Relaxed structures: Se2S

Biaxial strain was applied to Se2S in the (001) plane. Positive strain is tensile. Indices refer to the conventional cell of the ordered crystal (C2). On the hexagonal axes of the simpler crystal in which S and Se aren't told apart, (001) is of the type {0001}. The atoms and the rest of the lattice relaxed, so that the only stress is the imposed one.

Se2S (C2), -1% biaxial strain in the (001) plane, relaxed in PBE+D3(BJ) (VASP):
{"group": "C2", "cell": {"a": 6.826, "b": 4.199, "c": 4.924, "beta": 91.27}, "sites": [["S", "2a", 0, 0.7803, 0], ["Se", "4c", 0.1248, 0.1098, 0.3265]]}

Se2S (C2), -2% biaxial strain in the (001) plane, relaxed in PBE+D3(BJ) (VASP):
{"group": "C2", "cell": {"a": 6.757, "b": 4.156, "c": 4.949, "beta": 91.3}, "sites": [["S", "2a", 0, 0.7784, 0], ["Se", "4c", 0.1259, 0.1108, 0.3265]]}

Se2S (C2), -3% biaxial strain in the (001) plane, relaxed in PBE+D3(BJ) (VASP):
{"group": "C2", "cell": {"a": 6.688, "b": 4.114, "c": 4.975, "beta": 91.32}, "sites": [["S", "2b", 0, 0.7765, 0.5], ["Se", "4c", 0.1271, 0.1118, 0.8265]]}

Se2S (C2), -3% biaxial strain in the (001) plane, other dimensions held, relaxed in PBE+D3(BJ) (VASP):
{"group": "C2", "cell": {"a": 6.688, "b": 4.114, "c": 4.901, "beta": 91.2}, "sites": [["S", "2b", 0, 0.774, 0.5], ["Se", "4c", 0.1284, 0.113, 0.8263]]}
